Tetragonal La4Zr4BiPb3 from first principles

La4Zr4BiPb3 was modelled from ScZrBi (P4/nmm) by replacing Sc by La, then replacing 75% of the Bi by Pb in an ordered pattern.

The geometry is from r2SCAN (500 eV cutoff) under symmetry constraints. Values from the hybrid HSE06, PBEsol and the machine-learned potential PET-MAD-S 1.6 follow a separate relaxation.

Computing times, on virtual CPUs of a shared Intel Xeon server
Method | k-points | One run
r2SCAN | 5×5×5 | 2.8 min on 2 CPUs
PBEsol | 5×5×5 | 2.7 min on 1 CPU
HSE06 | 5×5×5 | 5.7 min on 12 CPUs
PET-MAD-S 1.6 | n/a | under 1 s on 1 CPU
One run is the wall time to compute the 12-atom cell from scratch, at fixed geometry with those k-points, plus any analysis of its bands, orbitals and charges, which differs between methods.

HSE06 tends to make a metal's bands too wide and its moments too large, so a GGA is often nearer to measurement. The density of states is a broadened average over interpolated bands, and can be 20% or more from the value at the Fermi level itself.

Property | Method and value
Formation energy (eV/atom) | r2SCAN gives −0.581, HSE06 gives −0.583, PBEsol gives −0.468, PET-MAD-S 1.6 gives −0.611
Volume per atom (Å³) | r2SCAN gives 29.93, HSE06 gives 29.70, PBEsol gives 28.63, PET-MAD-S 1.6 gives 29.51
Bulk modulus (GPa) | PBEsol gives 65, PET-MAD-S 1.6 gives 63
Density of states within 0.4 eV of E_F (states/eV per atom) | r2SCAN gives 1.05, HSE06 gives 0.83, PBEsol gives 1.20
Shear modulus (GPa) | PBEsol gives 19, PET-MAD-S 1.6 gives 30
Debye temperature from elasticity (K) | PBEsol gives 163, PET-MAD-S 1.6 gives 204

It has no band gap in r2SCAN, and the states at the Fermi level are mainly La d and Zr d. It has none in HSE06 either.

At 0 K, r2SCAN finds no imaginary vibration at the zone centre.

Tetragonal, I4mm (No. 107), with a = 6.407 Å, c = 17.497 Å
La 4b (0, 1/2, 0.4210), 2a (0, 0, 0.5795), 2a (0, 0, 0.0813)
Zr 8c (0.249, 0.249, 0.2494)
Pb 4b (0, 1/2, 0.1244), 2a (0, 0, 0.3758)
Bi 2a (0, 0, 0.8748)